Relaxed structures: InGaSb2

In InGaSb2, every Ga atom was replaced by Al or Au. Each began in the structure of InGaSb2, and the atoms and the lattice relaxed within its symmetry.

InAuSb2 (P3m1), relaxed in PBE (VASP):
{"group": "P3m1", "cell": {"a": 4.386, "c": 7.877}, "sites": [["Au", "1a", 0, 0, 0.4935], ["In", "1b", "1/3", "2/3", 0.0022], ["Sb", "1a", 0, 0, 0.8368], ["Sb", "1b", "1/3", "2/3", 0.3676]]}

InAuSb2 (P3m1), held on the lattice of InGaSb2, relaxed in PBE (VASP):
{"group": "P3m1", "cell": {"a": 4.533, "c": 7.477}, "sites": [["Au", "1b", "1/3", "2/3", 0.5178], ["In", "1c", "2/3", "1/3", 0.0055], ["Sb", "1b", "1/3", "2/3", 0.156], ["Sb", "1c", "2/3", "1/3", 0.6208]]}
